Relaxed structures from a DFT study of Zn on Be's site in BeO (P63mc)

They can include metastable forms and reference structures, such as a clean host or a free molecule. Learned potentials proposed many of the starting structures, and made any amorphous part.

A periodic cell (Be51O52Zn), relaxed in HSE06:
104
Lattice="6.7271 6.991 0 -2.6908 9.3213 0 4.0363 2.3303 8.741" pbc="T T T"
Be 1.332 13.184 0
O -0.002 6.214 1.647
O 2.693 6.216 1.65
O -1.344 8.548 1.647
O 1.341 8.546 1.647
O 4.037 8.542 1.649
O 2.7 10.878 1.649
O 5.386 10.879 1.647
O 4.031 13.212 1.649
O 1.341 3.883 1.651
O 4.031 3.876 1.653
O 5.374 6.217 1.651
O -0.002 10.869 1.651
O 6.726 8.545 1.871
Be 2.686 3.103 2.187
Be 1.345 5.441 2.18
Be 4.031 5.431 2.187
Be 0.001 7.766 2.185
Be 2.686 7.769 2.183
Be 5.362 7.758 2.243
Be -1.329 10.085 2.244
Be 1.352 10.097 2.18
Be 4.043 10.096 2.182
Be 6.724 10.12 2.242
Be 2.689 12.43 2.187
Be 5.38 12.434 2.182
Be 4.035 14.765 2.181
O 2.69 3.105 3.841
O 1.343 5.44 3.825
O 4.035 5.432 3.839
O -0.002 7.766 3.834
O 2.689 7.771 3.83
O 1.346 10.095 3.825
O 4.04 10.098 3.83
O 2.688 12.429 3.838
O 5.381 12.43 3.829
O 4.037 14.761 3.827
O 5.361 7.758 3.872
O 8.089 7.755 3.873
O 6.725 10.119 3.871
Be 1.344 3.894 4.374
Be 4.033 3.882 4.381
Be 2.684 6.219 4.356
Be 5.384 6.21 4.373
Be 1.343 8.545 4.363
Be 4.028 8.547 4.379
Be 6.726 8.545 4.374
Be 0.006 10.868 4.375
Be 2.69 10.867 4.357
Be 5.376 10.882 4.379
Be 4.041 13.21 4.358
Be 6.727 13.206 4.364
Be 5.382 15.527 4.381
O 2.676 6.23 5.995
O 5.396 6.22 6.007
O 1.34 8.547 6.013
O 4.032 8.544 6.022
O 6.728 8.548 6.023
O 9.417 8.528 6.008
O 2.692 10.856 5.996
O 5.372 10.879 6.022
O 8.06 10.887 6.007
O 4.053 13.209 5.997
O 6.731 13.209 6.014
O 5.382 15.525 6.025
O 4.037 3.884 6.056
Be 2.647 3.082 6.524
Be 4.033 5.49 6.52
Be 1.344 10.098 6.547
Be 2.736 12.401 6.517
Be 8.074 12.433 6.547
Be 4.036 14.753 6.548
Be 2.682 7.778 6.552
Be 5.385 7.774 6.551
Be 8.066 7.757 6.552
Be 4.036 10.091 6.555
Be 6.718 10.101 6.551
Be 5.393 12.43 6.55
Be 6.729 14.758 6.555
O 4.036 5.655 8.131
O 9.229 9.988 8.133
O 2.881 12.318 8.129
O 6.714 5.42 8.204
O 8.046 7.723 8.204
O 2.665 7.812 8.204
O 5.401 7.797 8.202
O 4.052 10.067 8.203
O 6.693 10.1 8.202
O 5.429 12.429 8.202
O 8.093 12.427 8.203
O 6.725 14.757 8.208
O 8.063 17.107 8.203
Zn 4.037 3.882 8.731
Be 5.395 6.266 8.733
Be 4.042 8.541 8.735
Be 9.368 8.506 8.733
Be 6.727 8.551 8.736
Be 2.727 10.836 8.73
Be 5.376 10.872 8.736
Be 8.02 10.862 8.731
Be 4.091 13.184 8.733
Be 6.749 13.204 8.738
Be 9.407 13.266 8.731
Be 8.058 15.555 8.738

A periodic cell (Be51O52Zn, charge -1, net moment 1 μB), relaxed in HSE06:
104
Lattice="6.7271 6.991 0 -2.6908 9.3213 0 4.0363 2.3303 8.741" pbc="T T T"
Zn 0.062 1.547 0.049
Be 2.713 10.878 -0.001
O 4.029 3.877 1.649
O 0 6.211 1.649
O 1.341 8.542 1.647
O 4.027 13.216 1.65
O 1.344 3.894 1.664
O 2.692 6.218 1.65
O 5.364 6.213 1.659
O -1.338 8.538 1.654
O 4.025 8.543 1.654
O 0.015 10.866 1.663
O 2.703 10.877 1.652
O 5.382 10.89 1.654
O 6.69 8.553 2.094
Be 2.68 3.097 2.181
Be 1.345 5.44 2.18
Be 4.029 5.43 2.183
Be -0.002 7.765 2.181
Be 2.685 7.771 2.179
Be -1.349 10.098 2.233
Be 1.351 10.094 2.177
Be 4.049 10.095 2.179
Be 2.687 12.43 2.179
Be 5.378 12.436 2.178
Be 4.033 14.776 2.174
Be 5.348 7.757 2.268
Be 6.722 10.121 2.26
O 2.684 3.103 3.839
O 1.344 5.45 3.825
O 4.025 5.425 3.835
O 0.001 7.759 3.834
O 2.678 7.774 3.829
O 1.353 10.089 3.821
O 4.046 10.093 3.831
O 2.69 12.427 3.827
O 5.379 12.438 3.826
O 4.036 14.769 3.821
O 5.319 7.738 3.911
O 8.113 7.738 3.892
O 6.721 10.161 3.907
Be 6.721 8.547 4.324
Be 2.695 10.86 4.343
Be 4.042 13.218 4.343
Be 1.343 3.905 4.38
Be 4.03 3.877 4.372
Be 2.681 6.223 4.353
Be 5.375 6.203 4.379
Be 1.339 8.543 4.365
Be 4.017 8.542 4.395
Be 0.011 10.862 4.373
Be 5.372 10.893 4.392
Be 6.726 13.206 4.366
Be 5.388 15.527 4.383
O 4.04 3.882 6.026
O 2.668 6.233 5.98
O 5.403 6.213 6
O 1.336 8.543 6.013
O 4.027 8.541 6.036
O 9.423 8.53 6
O 6.73 8.551 6.013
O 2.687 10.837 5.965
O 5.363 10.884 6.034
O 8.062 10.897 6.005
O 4.064 13.22 5.965
O 6.727 13.208 6.015
O 5.385 15.526 6.025
Be 2.655 3.089 6.529
Be 4.032 5.487 6.515
Be 8.069 7.764 6.549
Be 1.343 10.098 6.543
Be 6.72 10.101 6.55
Be 2.747 12.392 6.484
Be 8.074 12.436 6.548
Be 4.038 14.75 6.547
Be 2.68 7.773 6.56
Be 5.391 7.767 6.553
Be 4.028 10.092 6.566
Be 5.383 12.435 6.563
Be 6.725 14.758 6.557
O 2.982 12.247 8.023
O 4.015 5.715 8.076
O 9.201 9.987 8.102
O 6.732 5.426 8.192
O 8.054 7.729 8.204
O 2.656 7.815 8.208
O 5.412 7.788 8.206
O 4.056 10.043 8.21
O 6.688 10.104 8.202
O 5.442 12.436 8.211
O 8.083 12.437 8.199
O 6.728 14.761 8.207
O 8.063 17.096 8.193
Be 5.378 6.226 8.731
Be 4.046 8.527 8.734
Be 9.387 8.535 8.73
Be 6.73 8.551 8.732
Be 2.723 10.851 8.723
Be 5.371 10.873 8.731
Be 8.036 10.866 8.728
Be 4.057 13.182 8.728
Be 9.411 13.255 8.728
Be 5.37 15.521 8.734
Be 8.059 15.559 8.738

A periodic cell (Be51O52Zn, charge -2), relaxed in HSE06:
104
Lattice="6.7271 6.991 0 -2.6908 9.3213 0 4.0363 2.3303 8.741" pbc="T T T"
Zn 0.136 1.479 0.035
Be 0.015 6.191 0.002
Be 2.722 10.878 0.009
O 4.031 3.878 1.647
O -1.326 8.507 1.638
O 1.342 8.54 1.645
O 4.024 8.541 1.649
O 0.048 10.878 1.644
O 5.387 10.889 1.648
O 4.028 13.219 1.648
O 1.342 3.888 1.667
O 0.007 6.203 1.658
O 2.696 6.217 1.651
O 5.365 6.22 1.658
O 2.713 10.874 1.66
Be -1.49 10.185 1.774
Be 2.679 3.081 2.181
Be 1.352 5.439 2.181
Be 4.035 5.428 2.179
Be -0.01 7.776 2.184
Be 2.68 7.774 2.177
Be 1.335 10.093 2.175
Be 4.059 10.091 2.18
Be 2.689 12.43 2.172
Be 5.38 12.439 2.172
Be 4.045 14.794 2.169
Be 5.323 7.753 2.298
Be 6.716 10.154 2.3
O 6.634 8.597 2.397
O 2.684 3.103 3.837
O 4.018 5.41 3.833
O 1.356 5.464 3.828
O -0.002 7.755 3.836
O 2.662 7.78 3.83
O 1.352 10.085 3.81
O 4.055 10.09 3.824
O 2.69 12.427 3.818
O 5.376 12.452 3.813
O 4.026 14.778 3.811
O 5.239 7.689 3.942
O 6.726 10.257 3.944
O 8.129 7.728 3.989
Be 6.742 8.534 4.047
Be 2.69 10.844 4.318
Be 4.051 13.238 4.318
Be 1.353 3.922 4.397
Be 4.021 3.868 4.365
Be 2.685 6.229 4.353
Be 5.363 6.19 4.393
Be 1.323 8.546 4.362
Be 4.003 8.538 4.413
Be -0.016 10.848 4.371
Be 5.371 10.912 4.408
Be 6.727 13.211 4.366
Be 5.384 15.556 4.382
O 2.684 10.81 5.917
O 4.085 13.239 5.918
O 4.048 3.878 6.014
O 2.679 6.232 5.984
O 5.399 6.2 6.013
O 1.332 8.54 6.015
O 4.017 8.541 6.048
O 9.437 8.542 6.015
O 5.354 10.893 6.043
O 8.074 10.905 6.016
O 6.736 13.205 6.017
O 5.384 15.515 6.046
O 6.714 8.558 6.065
Be 2.781 12.374 6.401
Be 2.663 3.09 6.529
Be 4.037 5.472 6.522
Be 5.404 7.774 6.548
Be 8.054 7.779 6.52
Be 1.343 10.103 6.535
Be 6.718 10.084 6.541
Be 4.042 14.749 6.543
Be 2.679 7.773 6.563
Be 4.024 10.098 6.576
Be 5.378 12.438 6.571
Be 8.08 12.435 6.555
Be 6.721 14.758 6.559
O 3.116 12.178 7.858
O 4.01 5.656 8.089
O 9.221 10.011 8.1
O 6.728 5.42 8.19
O 8.064 7.733 8.21
O 2.661 7.799 8.209
O 5.403 7.767 8.219
O 4.07 10.02 8.214
O 6.699 10.105 8.21
O 5.475 12.438 8.214
O 8.091 12.44 8.204
O 6.735 14.762 8.212
O 8.069 17.095 8.184
Be 5.371 6.203 8.734
Be 6.732 8.544 8.72
Be 9.401 8.555 8.726
Be 2.717 10.889 8.704
Be 5.376 10.871 8.727
Be 8.045 10.864 8.723
Be 4.031 13.169 8.709
Be 9.421 13.239 8.727
Be 5.37 15.522 8.729
Be 8.067 15.563 8.737

A periodic cell (Be51O52Zn, charge +1, net moment 1 μB), relaxed in HSE06:
104
Lattice="6.7271 6.991 0 -2.6908 9.3213 0 4.0363 2.3303 8.741" pbc="T T T"
Be 5.328 6.152 0
Be 1.335 13.182 -0.001
O 0.001 6.21 1.646
O -1.343 8.542 1.647
O 1.339 8.545 1.647
O 4.029 8.545 1.648
O 5.383 10.884 1.647
O 1.346 3.887 1.651
O 4.03 3.876 1.655
O 2.693 6.218 1.65
O 5.368 6.211 1.653
O 0.003 10.869 1.651
O 2.699 10.877 1.65
O 4.028 13.212 1.65
O 6.72 8.543 1.865
Be 2.695 3.106 2.189
Be 4.022 5.423 2.191
Be 1.35 5.451 2.183
Be 5.292 7.72 2.232
Be 0.007 7.755 2.185
Be 2.674 7.768 2.186
Be -1.26 10.044 2.225
Be 1.363 10.094 2.182
Be 4.035 10.103 2.187
Be 6.725 10.199 2.227
Be 2.689 12.429 2.187
Be 5.375 12.446 2.184
Be 4.032 14.755 2.184
O 2.695 3.108 3.845
O 1.345 5.439 3.827
O 4.035 5.429 3.846
O -0.003 7.766 3.83
O 2.687 7.771 3.83
O 5.371 7.763 3.849
O 8.075 7.763 3.845
O 1.344 10.097 3.826
O 4.036 10.098 3.83
O 6.726 10.104 3.847
O 2.685 12.431 3.844
O 5.381 12.429 3.828
O 4.036 14.759 3.826
Be 1.354 3.898 4.368
Be 4.038 3.883 4.38
Be 2.684 6.221 4.36
Be 5.387 6.2 4.372
Be 1.34 8.545 4.367
Be 6.723 8.545 4.385
Be 4.018 8.553 4.377
Be 0.014 10.876 4.368
Be 2.688 10.869 4.36
Be 5.363 10.886 4.377
Be 4.041 13.206 4.36
Be 6.727 13.205 4.367
Be 5.379 15.513 4.378
O 2.679 6.229 6.002
O 5.393 6.222 6.007
O 1.339 8.548 6.013
O 4.035 8.54 6.016
O 6.729 8.549 6.016
O 9.41 8.53 6.007
O 2.691 10.858 6.003
O 5.375 10.877 6.017
O 8.058 10.883 6.007
O 4.052 13.207 6.004
O 6.733 13.209 6.013
O 5.38 15.53 6.018
O 4.035 3.883 6.091
Be 2.638 3.077 6.508
Be 4.034 5.502 6.512
Be 1.343 10.093 6.547
Be 2.747 12.394 6.51
Be 8.072 12.438 6.548
Be 4.039 14.754 6.548
Be 2.68 7.782 6.551
Be 5.385 7.777 6.553
Be 8.063 7.753 6.554
Be 4.04 10.086 6.551
Be 6.713 10.102 6.553
Be 5.399 12.43 6.55
Be 6.729 14.758 6.554
O 6.715 5.418 8.205
O 4.038 5.661 8.162
O 8.045 7.723 8.205
O 2.666 7.812 8.203
O 5.402 7.797 8.202
O 9.226 9.988 8.168
O 4.051 10.068 8.201
O 6.693 10.101 8.201
O 2.884 12.316 8.159
O 5.431 12.427 8.203
O 8.093 12.428 8.206
O 6.725 14.76 8.207
O 8.06 17.108 8.205
Zn 4.036 3.884 8.632
Be 5.414 6.278 8.735
Be 4.042 8.542 8.734
Be 6.726 8.553 8.737
Be 2.728 10.816 8.734
Be 5.373 10.871 8.735
Be 7.999 10.875 8.739
Be 4.112 13.19 8.735
Be 6.748 13.21 8.737
Be 9.392 13.28 8.735
Be 8.056 15.553 8.738

A periodic cell (Be51O52Zn, charge +2, net moment 2 μB), relaxed in HSE06:
104
Lattice="6.7271 6.991 0 -2.6908 9.3213 0 4.0363 2.3303 8.741" pbc="T T T"
Be 1.416 3.924 0.033
Be 5.349 6.137 0.022
Be -0.004 6.209 0.009
Be 2.702 6.217 0.016
Be -1.304 8.474 0.006
Be 1.337 8.541 0.004
Be 3.949 8.551 0.017
Be 0.099 10.856 0.006
Be 2.712 10.881 0.005
Be 5.333 10.948 0.019
Be 1.355 13.177 0.01
Be 4.019 13.216 0.005
O 0.001 6.211 1.649
O -1.342 8.543 1.645
O 1.343 8.544 1.649
O 4.027 8.544 1.65
O 0.009 10.871 1.649
O 5.383 10.881 1.649
O 4.031 13.212 1.65
O 1.351 3.883 1.656
O 4.033 3.878 1.653
O 2.692 6.212 1.652
O 5.372 6.211 1.653
O 2.699 10.878 1.652
O 6.72 8.547 1.841
Be 2.702 3.104 2.201
Be 4.023 5.421 2.199
Be 1.345 5.453 2.195
Be 5.293 7.724 2.235
Be 0.009 7.758 2.192
Be 2.672 7.768 2.194
Be -1.254 10.045 2.221
Be 1.366 10.093 2.19
Be 4.03 10.104 2.196
Be 6.723 10.194 2.235
Be 2.692 12.429 2.194
Be 5.376 12.447 2.193
Be 4.036 14.754 2.192
O 2.692 3.108 3.85
O 1.343 5.44 3.829
O 4.034 5.431 3.849
O -0.003 7.768 3.831
O 2.685 7.771 3.831
O 5.371 7.766 3.847
O 8.072 7.768 3.838
O 1.345 10.098 3.829
O 4.038 10.097 3.832
O 6.723 10.105 3.847
O 2.687 12.431 3.848
O 5.382 12.43 3.83
O 4.037 14.762 3.829
Be 1.347 3.9 4.365
Be 4.04 3.881 4.366
Be 2.68 6.223 4.358
Be 5.388 6.203 4.363
Be 1.338 8.546 4.368
Be 6.722 8.547 4.38
Be 4.018 8.552 4.375
Be 0.015 10.875 4.362
Be 2.691 10.869 4.357
Be 5.364 10.888 4.376
Be 4.044 13.208 4.355
Be 6.725 13.208 4.368
Be 5.381 15.515 4.373
O 2.68 6.228 6.005
O 5.392 6.22 6.005
O 4.033 8.542 6.017
O 6.724 8.547 6.017
O 9.407 8.536 6.008
O 1.337 8.553 6.018
O 2.689 10.863 6.003
O 5.373 10.879 6.017
O 8.054 10.883 6.006
O 4.054 13.213 6
O 6.733 13.209 6.016
O 5.378 15.534 6.016
O 4.033 3.885 6.088
Be 2.632 3.086 6.485
Be 4.03 5.5 6.477
Be 2.677 7.787 6.54
Be 5.377 7.777 6.532
Be 8.06 7.756 6.543
Be 1.342 10.098 6.543
Be 4.037 10.091 6.543
Be 6.705 10.101 6.542
Be 2.755 12.399 6.497
Be 5.399 12.431 6.545
Be 8.067 12.439 6.541
Be 4.042 14.756 6.542
Be 6.727 14.76 6.548
O 2.897 12.325 8.148
O 6.724 5.424 8.207
O 4.035 5.669 8.156
O 8.045 7.741 8.202
O 2.67 7.805 8.2
O 5.379 7.776 8.195
O 9.206 9.998 8.162
O 4.049 10.068 8.198
O 6.685 10.084 8.198
O 5.436 12.425 8.203
O 8.09 12.425 8.204
O 6.728 14.761 8.205
O 8.066 17.11 8.207
Zn 4.054 3.858 8.638

A periodic cell (Be51O52Zn, charge +1, net moment 1 μB), relaxed in DD-RSH-CAM:
104
Lattice="6.7271 6.991 0 -2.6908 9.3213 0 4.0363 2.3303 8.741" pbc="T T T"
Zn 0.005 1.429 0.019
Be 0.001 6.21 0.009
Be 2.695 6.221 0.001
Be 2.695 10.877 0.003
Be 1.358 13.189 0.005
Be 4.015 13.233 0.002
Be 1.48 3.951 0.062
Be 5.26 10.965 0.051
O 2.688 6.212 1.648
O 5.376 6.228 1.647
O 1.341 8.546 1.645
O 4.032 8.545 1.649
O -1.346 8.563 1.641
O 4.035 13.216 1.647
O 1.353 3.882 1.661
O 4.036 3.878 1.656
O -0.002 6.218 1.65
O 0.003 10.87 1.651
O 2.696 10.878 1.651
O 5.379 10.882 1.653
O 6.727 8.573 1.855
Be 2.703 3.096 2.203
Be 4.033 5.434 2.184
Be 1.343 5.452 2.192
Be 0 7.775 2.187
Be 2.68 7.77 2.183
Be 5.35 7.767 2.248
Be 1.352 10.093 2.188
Be 4.028 10.095 2.195
Be 2.695 12.43 2.188
Be 5.379 12.447 2.194
Be 4.037 14.771 2.179
Be -1.316 10.093 2.255
Be 6.724 10.133 2.257
O 2.69 3.107 3.848
O 1.34 5.442 3.826
O 4.033 5.434 3.843
O 0 7.769 3.832
O 2.687 7.771 3.828
O 1.347 10.096 3.83
O 4.039 10.097 3.832
O 2.69 12.43 3.841
O 5.385 12.432 3.83
O 4.04 14.763 3.825
O 5.365 7.765 3.865
O 8.084 7.76 3.87
O 6.722 10.124 3.869
Be 2.675 6.225 4.341
Be 1.339 3.897 4.374
Be 4.036 3.876 4.356
Be 5.393 6.214 4.35
Be 1.341 8.547 4.363
Be 4.025 8.549 4.375
Be 6.727 8.551 4.375
Be 0.007 10.866 4.374
Be 2.691 10.866 4.358
Be 5.372 10.886 4.382
Be 4.046 13.21 4.353
Be 6.725 13.213 4.368
Be 5.387 15.529 4.377
O 2.683 6.224 5.995
O 5.393 6.212 6
O 1.344 8.548 6.019
O 4.034 8.54 6.022
O 6.721 8.542 6.022
O 9.411 8.531 6.008
O 2.693 10.861 5.999
O 5.372 10.877 6.024
O 8.054 10.887 6.006
O 4.057 13.212 5.994
O 6.734 13.207 6.019
O 5.38 15.525 6.024
O 4.035 3.887 6.066
Be 4.035 5.466 6.382
Be 2.629 3.079 6.507
Be 2.682 7.783 6.533
Be 5.383 7.771 6.534
Be 8.063 7.753 6.544
Be 1.342 10.101 6.538
Be 4.038 10.091 6.547
Be 6.71 10.097 6.546
Be 2.754 12.398 6.502
Be 5.397 12.428 6.548
Be 8.066 12.43 6.54
Be 4.048 14.748 6.541
Be 6.73 14.758 6.548
O 4.038 5.725 8.118
O 9.215 10.005 8.123
O 2.896 12.331 8.119
O 6.731 5.42 8.211
O 8.043 7.728 8.202
O 2.674 7.785 8.202
O 5.377 7.755 8.202
O 4.049 10.056 8.203
O 6.684 10.088 8.202
O 5.43 12.423 8.205
O 8.085 12.427 8.209
O 6.733 14.758 8.206
O 8.066 17.113 8.2
Be 9.357 8.494 8.733
Be 2.742 10.822 8.729
Be 5.374 10.865 8.737
Be 7.997 10.859 8.738
Be 4.114 13.181 8.739

A periodic cell (Be51O52Zn), relaxed in DD-RSH-CAM:
104
Lattice="6.7271 6.991 0 -2.6908 9.3213 0 4.0363 2.3303 8.741" pbc="T T T"
O -0.001 6.215 1.649
O -1.345 8.548 1.649
O 1.343 8.545 1.648
O 4.037 8.543 1.65
O 5.387 10.88 1.65
O 1.342 3.884 1.652
O 4.031 3.878 1.653
O 2.691 6.215 1.651
O 5.373 6.216 1.652
O 0 10.869 1.651
O 2.697 10.876 1.65
O 4.031 13.211 1.651
O 6.726 8.545 1.87
Be 2.688 3.103 2.186
Be 1.344 5.441 2.183
Be 4.03 5.432 2.188
Be 0.001 7.767 2.183
Be 2.688 7.768 2.183
Be 5.364 7.759 2.244
Be -1.331 10.088 2.244
Be 1.35 10.096 2.182
Be 4.042 10.098 2.18
Be 6.726 10.117 2.244
Be 2.688 12.429 2.185
Be 5.381 12.434 2.182
Be 4.034 14.764 2.18
O 2.688 3.105 3.843
O 1.344 5.441 3.828
O 4.033 5.432 3.842
O 0 7.765 3.833
O 2.687 7.772 3.831
O 1.348 10.095 3.828
O 4.041 10.096 3.83
O 2.689 12.429 3.839
O 5.382 12.431 3.83
O 4.037 14.763 3.828
O 5.362 7.759 3.871
O 8.087 7.754 3.871
O 6.724 10.119 3.87
Be 1.341 3.894 4.373
Be 4.034 3.881 4.379
Be 2.684 6.221 4.36
Be 5.383 6.211 4.373
Be 1.342 8.545 4.365
Be 4.028 8.544 4.379
Be 6.726 8.546 4.375
Be 0.005 10.866 4.373
Be 2.693 10.867 4.357
Be 5.376 10.883 4.378
Be 4.041 13.21 4.357
Be 6.728 13.207 4.365
Be 5.385 15.527 4.379
O 2.679 6.23 5.998
O 5.396 6.221 6.006
O 1.339 8.549 6.015
O 4.033 8.543 6.022
O 6.729 8.548 6.024
O 9.414 8.529 6.006
O 2.693 10.857 5.997
O 5.373 10.879 6.022
O 8.059 10.885 6.006
O 4.053 13.208 5.996
O 6.732 13.207 6.015
O 5.38 15.525 6.023
O 4.036 3.883 6.058
Be 2.642 3.08 6.527
Be 4.036 5.494 6.524
Be 2.681 7.781 6.55
Be 1.342 10.1 6.545
Be 2.74 12.399 6.52
Be 5.394 12.43 6.55
Be 8.075 12.433 6.545
Be 4.036 14.752 6.548
Be 5.387 7.775 6.551
Be 8.065 7.754 6.551
Be 4.037 10.09 6.552
Be 6.716 10.101 6.551
Be 6.727 14.758 6.553
O 4.034 5.665 8.131
O 9.221 9.984 8.133
O 2.887 12.314 8.128
O 6.716 5.421 8.204
O 8.046 7.726 8.205
O 2.667 7.811 8.202
O 5.398 7.796 8.203
O 4.052 10.069 8.202
O 6.693 10.099 8.203
O 5.43 12.427 8.203
O 8.09 12.429 8.201
O 6.727 14.758 8.206
O 8.064 17.104 8.202
Zn 4.037 3.883 8.723
Be 5.393 6.269 8.73
Be 4.041 8.545 8.736
Be 6.723 8.549 8.736
Be 9.366 8.505 8.73
Be 2.731 10.836 8.729
Be 5.378 10.869 8.736
Be 8.018 10.859 8.729
Be 4.094 13.181 8.73
Be 6.747 13.206 8.738
Be 9.407 13.269 8.73
Be 5.371 15.517 8.739
Be 8.061 15.553 8.739

A periodic cell (Be51O52Zn, charge -1, net moment 1 μB), relaxed in DD-RSH-CAM:
104
Lattice="6.7271 6.991 0 -2.6908 9.3213 0 4.0363 2.3303 8.741" pbc="T T T"
Zn 0.144 1.633 0.039
Be -0.067 10.886 0.004
O 4.032 3.88 1.649
O -0.003 6.211 1.65
O -1.343 8.547 1.643
O 1.342 8.539 1.645
O 5.382 10.885 1.647
O 1.344 3.903 1.691
O 2.69 6.218 1.655
O 5.369 6.212 1.66
O 4.024 8.543 1.654
O 0.026 10.864 1.696
O 2.7 10.876 1.655
O 4.027 13.215 1.653
O 6.67 8.521 1.992
Be 2.68 3.101 2.189
Be 1.342 5.438 2.186
Be 4.029 5.43 2.183
Be -0.004 7.766 2.174
Be 2.684 7.771 2.177
Be -1.345 10.105 2.236
Be 1.352 10.093 2.184
Be 4.047 10.096 2.177
Be 6.725 10.099 2.245
Be 2.685 12.429 2.181
Be 5.38 12.431 2.179
Be 4.035 14.773 2.176
Be 5.343 7.754 2.264
O 1.339 5.447 3.834
O 4.027 5.426 3.836
O -0.003 7.761 3.828
O 2.678 7.776 3.827
O 1.351 10.088 3.831
O 4.048 10.089 3.829
O 2.689 12.427 3.831
O 5.378 12.431 3.827
O 4.037 14.767 3.822
O 2.689 3.106 3.851
O 5.332 7.743 3.898
O 8.097 7.751 3.887
O 6.721 10.133 3.894
Be 2.675 6.225 4.349
Be 2.696 10.854 4.343
Be 4.042 13.214 4.349
Be 1.342 3.896 4.382
Be 4.031 3.878 4.379
Be 5.375 6.207 4.377
Be 1.336 8.543 4.364
Be 4.021 8.536 4.391
Be 6.718 8.542 4.359
Be 0.007 10.869 4.379
Be 5.376 10.884 4.388
Be 6.722 13.205 4.366
Be 5.387 15.532 4.377
O 4.043 3.886 6.032
O 2.654 6.237 5.967
O 5.4 6.214 5.993
O 1.333 8.546 6.011
O 4.029 8.535 6.031
O 6.729 8.548 6.025
O 9.422 8.542 6.017
O 2.691 10.828 5.957
O 5.368 10.878 6.032
O 8.068 10.886 6.019
O 4.058 13.212 5.972
O 6.721 13.207 6.014
O 5.389 15.534 6.013
Be 4.018 5.504 6.503
Be 1.344 10.098 6.543
Be 2.747 12.375 6.488
Be 8.067 12.436 6.548
Be 4.044 14.756 6.54
Be 2.676 3.102 6.556
Be 2.676 7.776 6.556
Be 5.389 7.758 6.566
Be 8.072 7.765 6.552
Be 4.035 10.082 6.56
Be 6.722 10.101 6.556
Be 5.378 12.434 6.573
Be 6.723 14.758 6.553
O 3.953 5.763 8.042
O 2.947 12.185 8.02
O 6.774 5.452 8.163
O 2.643 7.83 8.206
O 5.413 7.771 8.212
O 8.069 7.753 8.204
O 4.077 10.026 8.206
O 9.293 10.031 8.162
O 6.717 10.1 8.204
O 5.42 12.433 8.214
O 8.065 12.442 8.2
O 6.731 14.766 8.203
O 8.062 17.094 8.198
Be 5.368 6.155 8.739
Be 4.056 8.514 8.732
Be 6.724 8.54 8.735
Be 9.393 8.542 8.734
Be 2.743 10.806 8.707
Be 5.383 10.877 8.727
Be 8.054 10.871 8.73
Be 6.723 13.208 8.738
Be 9.381 13.28 8.714
Be 5.38 15.531 8.726
Be 8.054 15.561 8.739

A periodic cell (Be51O52Zn, charge -2), relaxed in DD-RSH-CAM:
104
Lattice="6.7271 6.991 0 -2.6908 9.3213 0 4.0363 2.3303 8.741" pbc="T T T"
Be 0.016 6.195 0.001
Be 2.721 10.876 0.005
O 4.031 3.878 1.648
O -1.326 8.508 1.633
O 1.341 8.541 1.646
O 0.046 10.878 1.64
O 5.386 10.888 1.649
O 4.03 13.215 1.645
Be 1.191 0.869 1.736
O 1.341 3.889 1.669
O 0.003 6.206 1.656
O 2.694 6.218 1.656
O 5.368 6.219 1.66
O 4.028 8.543 1.652
O 2.711 10.876 1.657
Be 2.68 3.081 2.18
Be 1.349 5.439 2.183
Be 4.036 5.428 2.179
Be -0.013 7.78 2.186
Be 2.68 7.776 2.177
Be 1.331 10.095 2.178
Be 4.054 10.092 2.18
Be 2.689 12.43 2.174
Be 5.381 12.437 2.175
Be 4.048 14.791 2.169
Be 5.326 7.753 2.299
Be 6.716 10.151 2.3
O 6.647 8.589 2.397
O 2.682 3.104 3.838
O 4.018 5.411 3.834
O 1.356 5.463 3.831
O -0.003 7.759 3.841
O 2.665 7.777 3.832
O 1.35 10.086 3.814
O 4.057 10.089 3.825
O 2.69 12.426 3.819
O 5.375 12.45 3.816
O 4.028 14.78 3.812
O 5.245 7.69 3.937
O 6.726 10.251 3.938
O 8.124 7.732 4.025
Be 6.751 8.529 4.006
Be 2.691 10.842 4.319
Be 4.052 13.239 4.32
Be 1.348 3.919 4.399
Be 4.02 3.869 4.365
Be 2.684 6.227 4.355
Be 5.363 6.193 4.395
Be 1.326 8.546 4.359
Be 4.008 8.534 4.412
Be -0.02 10.85 4.382
Be 5.375 10.908 4.408
Be 6.727 13.214 4.362
Be 5.383 15.561 4.39
O 2.687 10.81 5.918
O 4.088 13.237 5.918
O 4.048 3.879 6.016
O 2.677 6.234 5.987
O 5.4 6.204 6.014
O 1.332 8.539 6.014
O 4.018 8.542 6.047
O 9.439 8.542 6.024
O 5.355 10.892 6.044
O 8.071 10.903 6.018
O 6.736 13.206 6.013
O 6.714 8.558 6.109
O 5.386 15.511 6.053
Be 2.791 12.37 6.402
Be 2.657 3.087 6.529
Be 4.037 5.481 6.519
Be 8.051 7.776 6.525
Be 1.343 10.101 6.533
Be 6.716 10.08 6.548
Be 4.043 14.75 6.542
Be 2.68 7.777 6.561
Be 5.407 7.779 6.555
Be 4.027 10.095 6.571
Be 5.384 12.437 6.567
Be 8.078 12.435 6.553
Be 6.722 14.756 6.562
O 3.114 12.181 7.858
O 4.01 5.667 8.083
O 9.209 10.005 8.097
O 6.727 5.42 8.188
O 8.065 7.731 8.219
O 2.661 7.802 8.21
O 5.401 7.764 8.229
O 4.071 10.021 8.213
O 6.697 10.105 8.219
O 5.473 12.438 8.211
O 8.093 12.438 8.204
O 6.735 14.761 8.214
O 8.071 17.097 8.181
Zn 4.159 3.816 8.722
Be 5.369 6.207 8.733
Be 6.73 8.54 8.724
Be 9.397 8.551 8.725
Be 2.725 10.885 8.695
Be 5.38 10.871 8.728
Be 8.041 10.86 8.722
Be 4.038 13.168 8.7
Be 9.421 13.244 8.723
Be 5.369 15.522 8.729
Be 8.066 15.565 8.734
